Relaxed structures: MoSiC2

One point defect at a time was put into MoSiC2: Si vacancy (site 1 of 3); Si-on-Mo antisite (site 1 of 3). The perfect cell has 24 atoms. Its lattice was held, and the atoms relaxed.

MoSiC2 (P1), relaxed in r2SCAN:
24
Lattice="0 6.2764 0 1.8696 3.1382 -5.1663 -8.5607 -1.5691 -0.0508" pbc="T T T"
C -6.534 1.569 -5.05
C -6.534 4.708 -5.05
Si -3.259 3.139 -5.023
Si -3.259 6.277 -5.023
C -1.434 3.139 -4.426
C -1.434 6.277 -4.426
Si -6.135 3.139 -4.147
Si -6.135 6.277 -4.147
C -4.408 3.138 -3.472
C -4.408 6.277 -3.472
Mo -0.927 1.568 -3.045
Mo -0.927 4.706 -3.045
C -7.357 3.14 -2.782
C -7.357 6.278 -2.782
Si -4.242 1.569 -2.4
Si -4.242 4.708 -2.4
Mo -7.556 1.57 -1.675
C -2.489 1.566 -1.719
Mo -7.556 4.709 -1.675
C -2.489 4.704 -1.719
C -5.423 1.57 -0.899
C -5.423 4.708 -0.899
Mo -1.822 -0.002 -0.615
Mo -1.822 3.136 -0.615

MoSiC2 (started in P1), relaxed in PBEsol (doubtful: it relaxed to a cell whose proportions differ from the given one's by over 8%):
{"group": "Cm", "cell": {"a": 16.996, "b": 3.101, "c": 5.501, "beta": 108.79}, "sites": [["C", "2a", 0.0103, 0, 0.0331], ["C", "2a", 0.0112, 0.5, 0.4721], ["C", "2a", 0.1645, 0, 0.8318], ["C", "2a", 0.1694, 0.5, 0.3324], ["C", "2a", 0.3182, 0, 0.6649], ["C", "2a", 0.3242, 0.5, 0.1524], ["Mo", "2a", 0.0282, 0, 0.6964], ["Mo", "2a", 0.3802, 0.5, 0.8784], ["Mo", "2a", 0.3828, 0, 0.4089], ["Si", "2a", 0.0541, 0.5, 0.2067], ["Si", "2a", 0.2016, 0, 0.5385], ["Si", "2a", 0.2049, 0.5, 0.0343]]}

A neutral Si vacancy (site 1 of 3) in MoSiC2 (P1), 24-atom cell, relaxed in r2SCAN:
23
Lattice="0 6.2764 0 1.8696 3.1382 -5.1663 -8.5607 -1.5691 -0.0508" pbc="T T T"
C -6.639 1.562 -5.036
C -6.622 4.719 -5.049
Si -3.269 6.284 -5.016
C -1.479 6.301 -4.42
C -1.222 3.084 -4.323
Si -6.277 3.146 -4.052
Si -6.241 6.274 -4.107
C -4.449 6.281 -3.51
C -4.567 3.147 -3.401
Mo -0.954 1.548 -3.165
Mo -0.918 4.706 -3.24
C -7.506 6.249 -2.75
C -7.574 3.171 -2.622
Si -4.218 1.594 -2.486
Si -4.168 4.692 -2.487
C -2.466 1.581 -1.787
C -2.389 4.682 -1.768
Mo -7.26 1.491 -1.45
Mo -7.206 4.805 -1.41
C -5.425 1.735 -1.052
C -5.365 4.557 -1.056
Mo -1.859 0.023 -0.667
Mo -1.852 3.101 -0.636

A neutral Si vacancy (site 1 of 3) in MoSiC2 (P1), 24-atom cell, relaxed in PBEsol (doubtful: it relaxed to a cell whose proportions differ from the given one's by over 8%):
23
Lattice="0 6.2028 0 1.8296 3.1014 -5.1878 -8.4974 -1.5507 -0.0942" pbc="T T T"
C -6.627 1.544 -5.105
C -6.601 4.663 -5.118
Si -3.267 6.214 -5.071
C -1.484 6.234 -4.455
C -1.269 3.039 -4.337
Si -6.204 6.201 -4.167
Si -6.243 3.108 -4.115
C -4.424 6.21 -3.56
C -4.532 3.112 -3.458
Mo -0.924 4.656 -3.26
Mo -0.962 1.514 -3.17
C -7.469 6.172 -2.814
C -7.529 3.129 -2.677
Si -4.196 1.573 -2.524
Si -4.139 4.646 -2.529
C -2.459 1.563 -1.798
C -2.372 4.631 -1.789
Mo -7.224 1.471 -1.503
Mo -7.174 4.744 -1.462
C -5.394 1.705 -1.082
C -5.331 4.518 -1.095
Mo -1.856 0.024 -0.654
Mo -1.831 3.066 -0.64

A neutral Si-on-Mo antisite (site 1 of 3) in MoSiC2 (P1), 24-atom cell, relaxed in r2SCAN:
24
Lattice="0 6.2764 0 1.8696 3.1382 -5.1663 -8.5607 -1.5691 -0.0508" pbc="T T T"
C -6.562 1.583 -5.002
Si -3.22 3.145 -5
C -6.562 4.694 -5.017
Si -3.249 6.267 -4.99
C -1.369 3.084 -4.377
C -1.388 6.325 -4.37
Si -6.116 3.143 -4.111
Si -6.267 6.272 -4.077
C -4.373 3.147 -3.458
C -4.469 6.266 -3.442
Si -1.072 7.845 -3.355
Mo -0.85 4.707 -3.039
C 0.789 7.842 -2.799
C -7.28 3.149 -2.699
Si -4.205 1.574 -2.405
Si -4.195 4.701 -2.363
C -2.348 1.567 -1.923
C -2.416 4.709 -1.715
Mo -7.541 1.541 -1.64
Mo -7.534 4.743 -1.623
C -5.376 1.579 -0.885
C -5.403 4.694 -0.871
Mo -1.795 0.133 -0.651
Mo -1.81 3.005 -0.645

A neutral Si-on-Mo antisite (site 1 of 3) in MoSiC2 (P1), 24-atom cell, relaxed in PBEsol (doubtful: it relaxed to a cell whose proportions differ from the given one's by over 8%):
24
Lattice="0 6.2028 0 1.8296 3.1014 -5.1878 -8.4974 -1.5507 -0.0942" pbc="T T T"
C -6.562 1.565 -5.064
C -6.554 4.638 -5.077
Si -3.222 3.109 -5.049
Si -3.247 6.193 -5.033
C -1.371 3.074 -4.416
C -1.39 6.226 -4.411
Si -6.102 3.104 -4.158
Si -6.248 6.201 -4.126
C -4.357 3.108 -3.504
C -4.452 6.196 -3.489
Si -1.063 7.753 -3.376
Mo -0.86 4.647 -3.087
C 0.761 7.752 -2.81
C -7.276 3.117 -2.747
Si -4.183 1.556 -2.438
Si -4.188 4.646 -2.409
C -2.332 1.549 -1.933
C -2.415 4.647 -1.758
Mo -7.456 1.504 -1.649
Mo -7.449 4.711 -1.631
C -5.35 1.561 -0.92
C -5.381 4.64 -0.904
Mo -1.777 0.094 -0.689
Mo -1.79 3.003 -0.676
